Monoclinic AgZnVS2O2 from first principles

This crystal was modelled from AgZnVO4 (I-4) by replacing 50% of the O by S in an ordered pattern.

PBEsol: plane-wave DFT (our DFT code), gave the structure
HSE06: hybrid DFT (our DFT code), at the PBEsol geometry
PBEsol+U: local-orbital DFT (SIESTA; U = 2.5 eV on V 3d), relaxed for itself

Computing times, on virtual CPUs of a shared AMD EPYC server
Method | k-points | One run
PBEsol (our DFT code) | 6×6×6 | 57 s on 1 CPU
PBEsol+U (SIESTA) | 6×6×6 | not given
r2SCAN (our DFT code) | 6×6×6 | 50 s on 1 CPU
TASK (VASP) | 6×6×6 | not given
B3PW91 (VASP) | 4×4×4 | not given
HSE06 (our DFT code) | 4×4×4 | 88 s on 1 CPU
PBEsol+DMFT (w2dynamics) | 8×8×8 | not given
One run is the wall time to compute the 7-atom cell from scratch, at fixed geometry with those k-points, plus any analysis of its bands, orbitals and charges, which differs between methods. DMFT's k-points and times are for primitive cells, which can have fewer atoms, and one run covers its bands and all the iterations of its loop.

The formation energy's elemental references include the S8 molecule.

Property | Method and value
Band gap (eV) | PBEsol gives 1.11, HSE06 gives 2.31, PBEsol+U gives 1.15
Formation energy (eV/atom) | PBEsol gives −1.092
Volume per atom (Å³) | PBEsol gives 18.60, PBEsol+U gives 18.30
Bulk modulus (GPa) | PBEsol gives 16
Harmonic-mean electron mass (m_e) | PBEsol gives 1.128, PBEsol+U gives 1.268
Harmonic-mean hole mass (m_e) | PBEsol gives 0.77, PBEsol+U gives 0.74

In PBEsol the gap is indirect; the valence edge is mainly S p and Ag d; the conduction edge is mainly V d. In VASP, PBEsol gives a bulk modulus of 26 GPa. Dynamical mean-field theory (PBEsol+DMFT in w2dynamics; U = 5.8 eV and J = 0.64 eV on V d; a static U of 8 eV on O p and 3 eV on S p) describes the paramagnet at 600 K. Such results depend on U and J, and a gap is typically 0.6 eV off. The paramagnet is an insulator, whose states are 5% V d just below the gap and 69% just above. It has a gap of about 1.0 eV and no large unscreened d moment.

At 0 K, PBEsol finds a vibration that is very soft or unstable, though PBEsol in the program VASP finds no imaginary vibration at the zone centre. Its PBEsol energy of mixing from AgZnVO4 and AgZnVS4 in the I-4 structure is −6 meV/atom.

The crystal is monoclinic (C2). Its primitive cell in POSCAR format:
AgZnVS2O2
1.0
-4.5547 2.6999 -2.9686
-4.5547 -2.6999 2.9686
4.5547 2.3897 2.6663
S O V Zn Ag
2 2 1 1 1
Direct
0.1269 0.5984 0.9881
0.6103 0.1388 0.0119
0.3504 0.4987 0.5747
0.924 0.7757 0.4253
0.2383 0.7383 0.5
0.5077 0.5077 0
0.9924 0.9924 0

V has 2 O at 1.68 and 2 S at 2.20 Å; Zn has 2 O at 1.97 and 2 S at 2.27 Å.